Tetragonal ZrWIr6 from first principles

ZrWIr6 was derived from TaWIr6 (P4/mmm) by replacing Ta by Zr.

Method
Our DFT code relaxed the cell in r2SCAN, with our DFT code's soft PAW datasets, plane waves to 500 eV, Gaussian smearing of 0.1 eV. A copy was also relaxed with PBEsol (our DFT code).

Computing times, on virtual CPUs of a shared AMD EPYC server
Method | k-points | One run
r2SCAN (our DFT code) | 7×7×10 | 64 s on 1 CPU
PBEsol (our DFT code) | 7×7×10 | 40 s on 1 CPU
r2SCAN+rVV10 (VASP) | 7×7×10 | not given
mBEEF (VASP) | 7×7×10 | not given
HSE06 (our DFT code) | 6×6×8 | 62 s on 6 CPUs
One run is the wall time to compute the 8-atom cell from scratch, at fixed geometry with those k-points, plus any analysis of its bands, orbitals and charges, which differs between methods.

The resistivity is only the part that phonons cause in a perfect, ordered crystal, by the Boltzmann equation with harmonic phonons and no thermal expansion. In tests, half of 74 compounds measured 1.1 to 2 times r2SCAN's value, or 1.2 to 2.1 times PBEsol's, in part from their defects. A quarter measured more, carbides often several times as much, and a few about a third less than was computed. Spin-orbit coupling is left out, and can matter with Ir or W: in tests with Ta, W, Re, Ir and Pt, leaving it out put the resistivity 4 to 36% low. The mean over directions is the inverse of the mean conductivity, and is near a polycrystal's value.

Structure
The crystal is tetragonal (P4/mmm). Its primitive cell in extended XYZ format, in Å:
8
Lattice="5.5405 0 0 0 5.5405 0 0 0 3.8995" pbc="T T T"
Zr 0 0 0
W 2.77 2.77 0
Ir 0 2.77 0
Ir 2.77 0 0
Ir 1.43 1.43 1.95
Ir 4.111 4.111 1.95
Ir 4.111 1.43 1.95
Ir 1.43 4.111 1.95

Properties
Method | Formation energy (eV/atom) | Volume per atom (Å³) | Resistivity from phonons at 300 K (mean over directions), in μΩ cm | Bulk modulus (GPa)
r2SCAN | −0.601 | 14.96 | 9.21 | n/a
PBEsol | −0.563 | 14.76 | 9.01 | 337

It has no band gap in r2SCAN, and the states at the Fermi level are mainly Ir d. It has none in HSE06 either.

Stability
At 0 K, r2SCAN finds no imaginary vibration in a supercell of 96 atoms.